In2BiSe4 (Imma)

In2BiSe4 was modelled from In2BiS4 (Imma) by replacing S by Se.

How was it computed?
We optimised the atoms and lattice with plane-wave r2SCAN in VASP, keeping the symmetry. We then ran the hybrid HSE06 (VASP) on the result. For comparison we relaxed it with PBEsol (VASP) and the machine-learned potential SevenNet-0.

Computing times, on virtual CPUs of a shared Intel Xeon server
Method | k-points | One run
r2SCAN (VASP) | 6×6×6 | not given
r2SCAN (GPAW) | 6×6×6 | 9.1 min on 8 CPUs
PBEsol (VASP) | 6×6×6 | not given
OFR2 (VASP) | 6×6×6 | not given
HSE06 (VASP) | 6×6×6 | not given
SevenNet-0 | n/a | under 1 s on 1 CPU
One run is the wall time to compute the 14-atom cell from scratch, at fixed geometry with those k-points, plus any analysis of its bands, orbitals and charges, which differs between methods. HSE06 (VASP) takes its exact exchange from every second k-point along each axis.

HSE06 tends to make a metal's bands too wide and its moments too large, so a GGA is often nearer to measurement. The density of states is a broadened average over interpolated bands, and can be 20% or more from the value at the Fermi level itself.

Where are the atoms?
The crystal is orthorhombic (Imma). Its primitive cell in extended XYZ format, in Å:
14
Lattice="4.2158 -4.1615 -5.9171 -4.2158 4.1615 -5.9171 4.2158 4.1615 5.9171" pbc="T T T"
Se 4.412 0 -2.946
Se -0.197 4.161 -2.971
Se 4.019 4.161 2.971
Se 0.197 0 -8.888
Se 6.324 2.06 -0.122
Se -2.108 2.101 -5.795
Se 2.108 2.101 -6.039
Se 2.108 2.06 0.122
In -2.108 2.081 -2.959
In 2.108 2.081 2.959
In 2.108 4.161 -1.565
In 2.108 0 -4.352
Bi 4.216 0 0
Bi 0 0 0

What is known of its stability?
At 0 K, SevenNet-0 finds no imaginary vibration at the zone centre.

What does the calculation predict?
Formation energy (eV/atom): r2SCAN gives −0.514, PBEsol gives −0.391, SevenNet-0 gives −0.451
Volume per atom (Å³): r2SCAN gives 29.66, PBEsol gives 29.11, SevenNet-0 gives 30.48
Bulk modulus (GPa): SevenNet-0 gives 42
Density of states within 0.4 eV of E_F (states/eV per atom): r2SCAN gives 0.26, HSE06 gives 0.22, PBEsol gives 0.26

It has no band gap in r2SCAN, and the states at the Fermi level are mainly In s and Se p. It has none in HSE06 either.